Relaxed structures: In2PAs

Biaxial strain was applied to In2PAs in the (0001) plane. Positive strain is tensile. Indices refer to the conventional cell of the ordered crystal (R3m). On the cubic axes of the simpler crystal in which P and As aren't told apart, (0001) is of the type {111}. The atoms and the rest of the lattice relaxed, so that the only stress is the imposed one.

In2PAs (R3m), -2.4% biaxial strain in the (0001) plane, relaxed in PBE (VASP):
{"group": "R3m", "cell": {"a": 4.191, "c": 21.344}, "sites": [["As", "3a", 0, 0, 0.1235], ["In", "3a", 0, 0, 0.5036], ["In", "3a", 0, 0, 0.9985], ["P", "3a", 0, 0, 0.6243]]}

In2PAs (R3m), -1.2% biaxial strain in the (0001) plane, relaxed in PBE (VASP):
{"group": "R3m", "cell": {"a": 4.242, "c": 21.196}, "sites": [["As", "3a", 0, 0, 0.8759], ["In", "3a", 0, 0, 0.002], ["In", "3a", 0, 0, 0.497], ["P", "3a", 0, 0, 0.3752]]}

In2PAs (R3m), +1.2% biaxial strain in the (0001) plane, relaxed in PBE (VASP):
{"group": "R3m", "cell": {"a": 4.345, "c": 20.911}, "sites": [["As", "3a", 0, 0, 0.1252], ["In", "3a", 0, 0, 0.502], ["In", "3a", 0, 0, 0.9972], ["P", "3a", 0, 0, 0.6257]]}

In2PAs (R3m), +2.4% biaxial strain in the (0001) plane, relaxed in PBE (VASP):
{"group": "R3m", "cell": {"a": 4.397, "c": 20.778}, "sites": [["As", "3a", 0, 0, 0.8743], ["In", "3a", 0, 0, 0.0032], ["In", "3a", 0, 0, 0.4985], ["P", "3a", 0, 0, 0.3739]]}

In2PAs (R3m), +2.4% biaxial strain in the (0001) plane, other dimensions held, relaxed in PBE (VASP):
{"group": "R3m", "cell": {"a": 4.397, "c": 21.053}, "sites": [["As", "3a", 0, 0, 0.8746], ["In", "3a", 0, 0, 0.0029], ["In", "3a", 0, 0, 0.4982], ["P", "3a", 0, 0, 0.3743]]}
